Relaxed structures: Ta3AlC

The amount of Hf in Ta3AlC was varied, by putting it in place of one Ta atom (15-fold site) in cells of 30, 20 and 10 atoms. In each cell the atoms and the lattice relaxed.

Ta3AlC (Cmcm), relaxed in PBEsol (VASP):
{"group": "Cmcm", "cell": {"a": 3.161, "b": 10.902, "c": 8.481}, "sites": [["Al", "4c", 0, 0.2555, 0.25], ["C", "4a", 0, 0, 0], ["Ta", "4c", 0, 0.0435, 0.75], ["Ta", "8f", 0, 0.3673, 0.5435]]}

Hf substituting for Ta (15-fold site) in Ta3AlC (Cmcm), 5.56% Hf, relaxed in r2SCAN (VASP):
30
Lattice="4.778 -5.4973 0.0032 -4.778 -5.4973 0.0032 0 0.005 -8.5092" pbc="T T T"
Hf -3.185 -6.968 -8.11
Ta 0.005 -6.947 -8.117
Ta 3.18 -6.947 -8.117
Ta -0.004 -10.497 -6.369
Al -1.575 -8.325 -6.365
Al 1.593 -8.312 -6.377
Ta -1.588 -5 -6.372
Ta 1.593 -4.994 -6.382
Al -0.018 -2.827 -6.368
Ta -3.185 -6.964 -4.627
Ta 0.001 -6.963 -4.63
Ta 3.184 -6.963 -4.63
C -1.595 -5.499 -4.252
C 1.593 -5.497 -4.257
C 0.003 -0.002 -4.255
Ta -3.185 -4.029 -3.865
Ta -0.002 -4.037 -3.874
Ta 3.188 -4.037 -3.874
Al 1.593 -2.686 -2.151
Al -0.01 -8.174 -2.119
Ta -1.589 -5.972 -2.127
Ta 1.593 -5.995 -2.13
Al -1.582 -2.677 -2.122
Ta -0.004 -0.475 -2.13
Ta -3.185 -4.035 -0.387
Ta 0.002 -4.038 -0.388
Ta 3.183 -4.038 -0.388
C -1.569 -5.479 0.001
C 1.593 -5.495 -0.004
C 4.754 -5.479 0.001

Hf substituting for Ta (15-fold site) in Ta3AlC (Cmcm), 5.56% Hf, relaxed in PBEsol (VASP):
30
Lattice="4.7501 -5.4766 0.0019 -4.7501 -5.4766 0.0019 0 0.003 -8.491" pbc="T T T"
Hf -3.167 -6.944 -8.104
Ta 0.006 -6.914 -8.111
Ta 3.161 -6.914 -8.111
Ta -0.004 -10.474 -6.361
Al -1.561 -8.289 -6.352
Al 1.583 -8.279 -6.364
Ta -1.579 -4.998 -6.363
Ta 1.583 -4.983 -6.37
Al -0.022 -2.813 -6.354
Ta -3.167 -6.928 -4.612
Ta 0.002 -6.926 -4.612
Ta 3.165 -6.926 -4.612
C -1.586 -5.48 -4.244
C 1.583 -5.475 -4.25
C 0.003 -0.003 -4.246
Ta -3.167 -4.027 -3.868
Ta -0.004 -4.033 -3.874
Ta 3.17 -4.033 -3.874
Al -0.007 -8.148 -2.116
Ta 1.583 -5.955 -2.125
Ta -1.578 -5.938 -2.122
Al -1.576 -2.672 -2.118
Al 1.583 -2.682 -2.147
Ta -0.005 -0.462 -2.124
Ta -3.167 -4.03 -0.374
Ta 0.001 -4.03 -0.379
Ta 3.166 -4.03 -0.379
C -1.563 -5.462 0
C 1.583 -5.472 -0.004
C 4.73 -5.462 0

Hf substituting for Ta (15-fold site) in Ta3AlC (Cmcm), 8.33% Hf, relaxed in r2SCAN (VASP):
20
Lattice="1.597 5.4999 -0.0089 -6.3903 0.0006 -0.0007 3.1961 -0.0146 8.5108" pbc="T T T"
Hf -3.193 4.022 0.4
Ta -0.003 4.065 0.384
Ta -3.189 0.523 2.131
Ta -0.009 0.472 2.14
Al -1.563 2.666 2.134
Al 1.561 2.663 2.134
Ta -3.196 4.01 3.87
Ta -0.006 4.03 3.874
C -1.602 5.489 4.239
C 1.601 5.485 4.249
Ta 1.602 1.449 4.637
Ta -1.595 1.456 4.629
Al -0.005 2.795 6.358
Al 3.204 2.814 6.382
Ta -1.6 5.013 6.365
Ta 1.602 4.998 6.367
Ta -1.604 1.427 8.108
Ta 1.607 1.455 8.108
C 0.021 0.007 8.505
C 3.177 0.004 8.507

Hf substituting for Ta (15-fold site) in Ta3AlC (Cmcm), 8.33% Hf, relaxed in PBEsol (VASP):
20
Lattice="1.5856 5.4811 -0.0065 -6.3434 0.0003 -0.0001 3.1719 -0.0105 8.5036" pbc="T T T"
Hf -3.17 4.01 0.387
Ta -0.003 4.059 0.372
Ta -3.164 0.503 2.126
Ta -0.009 0.453 2.134
Al -1.55 2.664 2.135
Al 1.549 2.661 2.135
Ta -3.172 4.011 3.88
Ta -0.004 4.03 3.886
C -1.59 5.472 4.237
C 1.589 5.469 4.247
Ta -1.585 1.44 4.617
Ta 1.589 1.435 4.621
Al -0.006 2.783 6.353
Al 3.179 2.802 6.378
Ta -1.59 5.018 6.365
Ta 1.59 5.005 6.367
Ta -1.592 1.419 8.118
Ta 1.594 1.446 8.116
C 0.018 0.01 8.499
C 3.155 0.005 8.5

Hf substituting for Ta (15-fold site) in Ta3AlC (Cmcm), 16.7% Hf, relaxed in r2SCAN (VASP):
10
Lattice="-3.2164 0 0 -1.6082 5.5168 -0.0116 0 0.0183 -8.5225" pbc="T T T"
Hf -3.216 4.081 -8.116
Ta -3.216 0.53 -6.378
Al -1.608 2.677 -6.37
Ta -3.216 4.045 -4.646
C -1.608 5.514 -4.276
Ta -1.608 1.459 -3.877
Al -3.216 2.826 -2.158
Ta -1.608 5.038 -2.153
Ta -1.608 1.452 -0.428
C -3.216 0.045 -0.006

Hf substituting for Ta (15-fold site) in Ta3AlC (Cmcm), 16.7% Hf, relaxed in PBEsol (VASP):
10
Lattice="-3.1899 0 0 -1.5949 5.5019 -0.0108 0 0.017 -8.5154" pbc="T T T"
Hf -3.19 4.069 -8.122
Ta -3.19 0.512 -6.38
Al -1.595 2.675 -6.362
Ta -3.19 4.049 -4.627
C -1.595 5.499 -4.274
Ta -1.595 1.441 -3.888
Al -3.19 2.813 -2.157
Ta -1.595 5.047 -2.146
Ta -1.595 1.443 -0.411
C -3.19 0.04 -0.006
